Relaxed structures: Be2Cl3I

In Be2Cl3I, one Be atom in 12 was replaced by Al, Cu or Ga. All runs used one cell of 36 atoms, in which the atoms and the lattice relaxed.

Be2Cl3I (Cm), relaxed in r2SCAN+D3(BJ):
{"group": "Cm", "cell": {"a": 11.766, "b": 5.371, "c": 5.504, "beta": 115.28}, "sites": [["Be", "4b", 0.0003, 0.2418, 0.001], ["Cl", "2a", 0.1023, 0.5, 0.2751], ["Cl", "2a", 0.1053, 0, 0.9003], ["Cl", "2a", 0.4058, 0.5, 0.1303], ["I", "2a", 0.3649, 0, 0.6298]]}

Be2Cl3I (Cm), relaxed in r2SCAN+rVV10:
{"group": "Cm", "cell": {"a": 11.719, "b": 5.372, "c": 5.473, "beta": 115.33}, "sites": [["Be", "4b", 0.0004, 0.2418, 0.0012], ["Cl", "2a", 0.1031, 0.5, 0.2774], ["Cl", "2a", 0.1056, 0, 0.8994], ["Cl", "2a", 0.4052, 0.5, 0.1311], ["I", "2a", 0.3642, 0, 0.6272]]}

Cu substituting for Be in Be2Cl3I (Cm), 1 in 12, spin-polarized, relaxed in r2SCAN+D3(BJ):
36
Lattice="3.5867 -8.2037 5.0127 3.4952 8.1518 4.9868 -4.8137 0.0135 9.7023" pbc="T T T"
Cl -0.937 0.005 4.247
Be 3.573 -6.931 5.012
Be 3.556 -4.108 5.018
Be 3.527 -1.479 5.03
Be 3.515 1.345 5.032
Cl 2.081 -2.81 5.537
Cl 2.047 2.668 5.479
I 4.337 -5.517 6.829
I 4.264 5.4 6.826
I 4.19 -0.069 6.894
Cl 0.809 -5.517 8.432
Cl 0.524 5.52 8.406
Cl 0.291 0.222 8.532
Cl -3.416 -0.015 9.044
Cl 2.438 2.835 9.1
Cl 2.802 -2.944 9.533
Be 1.213 -6.896 9.84
Cu 1.243 -1.369 9.757
Be 1.016 1.585 9.808
Be 1.072 4.155 9.791
Be 1.091 6.88 9.79
Be 1.209 -4.15 9.885
Cl -0.373 -2.966 10.138
Cl -0.4 2.898 10.383
Cl 5.628 -0.117 10.509
I 1.988 0.226 11.595
I 1.819 5.508 11.643
I 1.767 -5.566 11.779
Cl -1.831 5.385 13.341
Cl -1.845 -5.506 13.385
Cl -1.821 -0.054 13.374
Cl 0.129 -2.757 14.069
Cl 0.135 2.657 14.116
Be -1.285 3.987 14.708
Be -1.296 6.806 14.689
Cl 3.185 -0.025 15.231

Cu substituting for Be in Be2Cl3I (Cm), 1 in 12, spin-polarized, relaxed in rVV10:
36
Lattice="3.5178 -8.275 4.9371 3.4333 8.2205 4.9043 -4.7287 0.0077 9.5518" pbc="T T T"
Cl -0.91 0.012 4.163
Be 3.491 -6.99 4.934
Be 3.483 -4.139 4.931
Be 3.461 -1.491 4.942
Be 3.454 1.359 4.96
Cl 1.985 2.695 5.421
Cl 2.005 -2.827 5.456
I 4.253 -5.559 6.768
I 4.126 -0.08 6.832
I 4.204 5.455 6.765
Cl 0.703 -5.578 8.274
Cl 0.31 0.284 8.308
Cl 0.511 5.542 8.259
Cl -3.324 -0.012 8.903
Cl 2.475 2.858 9.022
Cl 2.8 -3.042 9.285
Cu 1.297 -1.379 9.437
Be 1.062 6.932 9.637
Be 1.149 -6.96 9.68
Be 1.154 -4.18 9.712
Be 1.014 1.593 9.67
Be 1.075 4.187 9.668
Cl -0.395 -2.982 10.031
Cl -0.408 2.918 10.253
Cl 5.483 -0.121 10.353
I 1.906 0.155 11.455
I 1.802 5.578 11.522
I 1.738 -5.614 11.627
Cl -1.842 -5.559 13.149
Cl -1.804 -0.05 13.139
Cl -1.803 5.422 13.107
Cl 0.155 -2.788 13.833
Cl 0.176 2.672 13.906
Be -1.254 4.017 14.486
Be -1.273 6.861 14.458
Cl 3.068 -0.045 15.008

Cu substituting for Be in Be2Cl3I (Cm), 1 in 12, spin-polarized, relaxed in r2SCAN+rVV10:
36
Lattice="3.5754 -8.2038 4.9775 3.4822 8.1503 4.9506 -4.7876 0.0134 9.6263" pbc="T T T"
Cl -0.928 0.009 4.21
Be 3.558 -6.931 4.974
Be 3.543 -4.109 4.979
Be 3.513 -1.48 4.993
Be 3.503 1.344 4.998
Cl 2.033 2.668 5.445
Cl 2.067 -2.81 5.501
I 4.322 -5.517 6.793
I 4.25 5.401 6.792
I 4.171 -0.072 6.864
Cl 0.524 5.514 8.334
Cl 0.792 -5.514 8.361
Cl 0.3 0.227 8.445
Cl -3.389 -0.014 8.969
Cl 2.451 2.833 9.041
Cl 2.812 -2.952 9.446
Cu 1.263 -1.368 9.645
Be 1.023 1.58 9.738
Be 1.077 4.152 9.722
Be 1.088 6.879 9.717
Be 1.206 -6.894 9.767
Be 1.207 -4.145 9.811
Cl -0.366 -2.953 10.074
Cl -0.396 2.892 10.315
Cl 5.601 -0.119 10.437
I 1.981 0.205 11.519
I 1.819 5.509 11.574
I 1.77 -5.561 11.705
Cl -1.817 5.382 13.226
Cl -1.835 -5.506 13.269
Cl -1.806 -0.053 13.26
Cl 0.145 -2.757 13.958
Cl 0.154 2.655 14.012
Be -1.269 3.987 14.597
Be -1.283 6.804 14.575
Cl 3.168 -0.028 15.128

Ga substituting for Be in Be2Cl3I (Cm), 1 in 12, spin-polarized, relaxed in r2SCAN+D3(BJ):
36
Lattice="3.6739 -8.29 5.0354 3.3163 8.1529 5.0493 -4.8531 0.114 9.8551" pbc="T T T"
Cl -1.037 0.185 4.398
Be 3.573 -7.095 5.089
Be 3.426 1.252 5.143
Be 3.496 -4.254 5.153
Be 3.446 -1.611 5.153
Cl 1.989 2.582 5.633
Cl 2.033 -2.95 5.718
I 4.35 -5.694 6.902
I 4.253 5.341 6.859
I 4.181 -0.175 6.991
Cl 0.26 0.494 8.372
Cl 0.716 -5.499 8.545
Cl 0.411 5.623 8.518
Cl -3.521 0.081 9.16
Cl 2.347 2.983 9.302
Ga 1.743 -1.207 9.433
Cl 3.091 -3.293 9.562
Be 0.858 1.7 9.827
Be 1.321 -4.141 9.942
Be 0.925 4.268 9.93
Be 0.856 6.993 9.935
Be 1.114 -6.868 9.965
Cl -0.039 -2.667 10.089
Cl -0.561 2.989 10.443
Cl 5.526 -0.359 10.667
I 1.736 0.284 11.668
I 1.573 5.635 11.807
I 1.532 -5.508 11.919
Cl -1.969 5.381 13.573
Cl -1.989 -5.547 13.686
Cl -1.991 -0.072 13.685
Cl -0.01 -2.78 14.303
Cl -0.008 2.647 14.317
Be -1.399 3.997 14.944
Be -1.476 6.825 14.911
Cl 2.964 -0.073 15.354

Ga substituting for Be in Be2Cl3I (Cm), 1 in 12, spin-polarized, relaxed in rVV10:
36
Lattice="3.6393 -8.3764 4.9485 3.2477 8.2347 4.9841 -4.7611 0.1403 9.6926" pbc="T T T"
Cl -1.001 0.221 4.301
Be 3.536 -7.185 5.001
Be 3.393 -1.653 5.048
Be 3.452 -4.315 5.054
Be 3.365 1.262 5.064
Cl 1.979 -2.999 5.622
Cl 1.933 2.6 5.564
I 4.309 -5.761 6.82
I 4.212 5.385 6.805
I 4.126 -0.21 6.934
Cl 0.253 0.555 8.186
Cl 0.669 -5.536 8.38
Cl 0.389 5.702 8.358
Cl -3.412 0.1 9
Ga 1.808 -1.178 9.242
Cl 2.35 3.041 9.161
Cl 3.091 -3.359 9.369
Be 0.839 1.746 9.672
Be 1.101 -6.914 9.795
Be 1.282 -4.152 9.778
Be 0.921 4.34 9.779
Be 0.833 7.085 9.78
Cl -0.07 -2.692 9.972
Cl -0.575 3.055 10.302
Cl 5.427 -0.391 10.523
I 1.709 0.336 11.545
I 1.581 5.725 11.663
I 1.539 -5.549 11.762
Cl -1.914 5.447 13.336
Cl -1.952 -5.601 13.431
Cl -1.951 -0.051 13.438
Cl 0.041 -2.794 14.037
Cl 0.051 2.68 14.106
Be -1.349 4.052 14.717
Be -1.431 6.906 14.681
Cl 2.89 -0.069 15.136

Ga substituting for Be in Be2Cl3I (Cm), 1 in 12, spin-polarized, relaxed in r2SCAN+rVV10:
36
Lattice="3.66 -8.2924 5 3.3068 8.1536 5.0088 -4.8298 0.1102 9.7759" pbc="T T T"
Cl -1.022 0.179 4.357
Be 3.558 -7.094 5.052
Be 3.486 -4.252 5.117
Be 3.437 -1.608 5.113
Be 3.415 1.257 5.1
Cl 1.976 2.585 5.588
Cl 2.023 -2.946 5.684
I 4.238 5.343 6.82
I 4.338 -5.695 6.866
I 4.169 -0.169 6.953
Cl 0.252 0.485 8.293
Cl 0.41 5.616 8.436
Cl 0.716 -5.501 8.47
Cl -3.497 0.079 9.081
Cl 2.348 2.971 9.222
Ga 1.74 -1.215 9.348
Cl 3.092 -3.294 9.497
Be 0.856 1.69 9.749
Be 0.926 4.26 9.848
Be 1.115 -6.874 9.889
Be 1.319 -4.144 9.872
Be 0.859 6.987 9.852
Cl -0.044 -2.673 10.023
Cl -0.561 2.982 10.369
Cl 5.5 -0.358 10.591
I 1.736 0.272 11.587
I 1.577 5.628 11.726
I 1.534 -5.515 11.845
Cl -1.957 5.383 13.45
Cl -1.981 -5.547 13.571
Cl -1.975 -0.073 13.562
Cl 0.006 -2.782 14.187
Cl 0.007 2.648 14.198
Be -1.388 3.997 14.821
Be -1.464 6.825 14.79
Cl 2.953 -0.079 15.239
